Relaxed structures: In4SiGeS10

In In4SiGeS10, every In atom was replaced by Al or Tl. Each began in the structure of In4SiGeS10, and the atoms and the lattice relaxed within its symmetry.

In4SiGeS10 (P1), relaxed in r2SCAN (VASP):
16
Lattice="-0.0646 4.2689 -5.9188 4.2968 -6.1954 -0.059 -8.1366 -5.9299 0.1639" pbc="T T T"
In -2.06 -1.756 -5.8
S 2.393 -0.56 -5.13
S -3.783 -0.35 -4.903
S -0.451 -2.433 -4.026
S -6.591 -2.238 -4.018
S 2.579 -3.212 -3.003
S -3.564 -2.956 -2.731
Ge -3.436 -9.272 -2.407
Si -1.527 -3.195 -2.381
S -0.807 -5.251 -2.018
S -6.863 -5.167 -1.9
In 1.291 -3.971 -1.078
In -4.898 -3.771 -0.85
S -0.67 -2.405 -0.535
S -2.61 -8.448 -0.435
In 4.257 -6.168 -0.07

Al4SiGeS10 (P1), relaxed in PBEsol (GPAW):
16
Lattice="-0.0587 3.9173 -5.6892 3.8977 -5.629 -0.0192 -7.8004 -5.6739 -0.0059" pbc="T T T"
Al -2.034 -1.736 -5.654
S 2.222 -0.374 -5.049
S -3.615 -0.388 -4.948
S -6.346 -2.141 -4.086
S -0.563 -2.159 -3.975
S 2.134 -2.942 -2.835
S -3.634 -2.914 -2.705
Ge -3.536 -8.644 -2.398
Si -1.59 -2.994 -2.317
S -6.476 -5.072 -1.855
S -0.742 -5.006 -1.867
Al 1.038 -3.678 -1.026
Al -4.784 -3.688 -0.938
S -0.681 -2.185 -0.471
S -2.617 -7.834 -0.428
Al -0.005 0.002 -0.017

Tl4SiGeS10 (P1), relaxed in PBEsol (GPAW):
16
Lattice="-0.0058 4.5619 -5.5835 4.1891 -6.3896 0.067 -8.4204 -6.4635 0.1515" pbc="T T T"
S 2.222 -0.64 -4.452
S -4.05 -0.653 -4.312
S -6.785 -2.91 -4.163
S -0.542 -2.912 -4.058
S 2.551 -3.059 -2.623
S -3.676 -3.082 -2.493
Ge -3.719 -9.998 -2.266
Si -1.624 -3.571 -2.297
S -7.291 -5.733 -2.062
S -1.052 -5.614 -2.057
S -0.866 -2.601 -0.524
S -2.946 -8.997 -0.396
Tl 1.671 -3.246 -0.258
Tl 3.892 -6.359 -0.228
Tl -0.434 -9.684 -0.082
Tl -2.394 -6.378 -0.097

Tl4SiGeS10 (P1), held on the lattice of In4SiGeS10, relaxed in r2SCAN (VASP):
16
Lattice="-0.0648 4.269 -5.9188 4.2964 -6.1952 -0.0586 -8.1367 -5.9302 0.1635" pbc="T T T"
S 2.341 -0.781 -4.907
S -3.849 -0.384 -4.596
S -6.513 -2.732 -4.308
S -0.534 -2.717 -4.286
S 2.654 -3.247 -2.94
S -3.549 -2.632 -2.551
Ge -3.327 -9.535 -2.537
Si -1.561 -3.327 -2.499
S -1.228 -5.419 -2.325
S -6.915 -5.4 -2.052
S -0.714 -2.516 -0.692
S -2.745 -8.498 -0.608
Tl 1.699 -3.364 -0.6
Tl -0.269 -9.173 -0.315
Tl -2.169 -5.843 -0.056
Tl -3.842 -11.98 0.014

Tl4SiGeS10 (P1), held on the lattice of In4SiGeS10, relaxed in PBEsol (GPAW):
16
Lattice="-0.07 4.243 -5.8514 4.27 -6.1443 -0.0443 -8.022 -5.8373 0.1943" pbc="T T T"
S 2.373 -0.779 -4.757
S -3.73 -0.374 -4.443
S -6.396 -2.59 -4.288
S -0.463 -2.627 -4.233
S 2.6 -3.065 -2.835
Ge -3.266 -9.402 -2.503
Si -1.538 -3.303 -2.476
S -3.513 -2.521 -2.485
S -1.312 -5.419 -2.394
S -6.935 -5.378 -2.152
S -0.689 -2.585 -0.622
S -2.632 -8.471 -0.53
Tl 1.837 -3.186 -0.413
Tl -0.104 -9.001 -0.167
Tl -0.13 0.041 -0.226
Tl -2.179 -5.844 -0.094
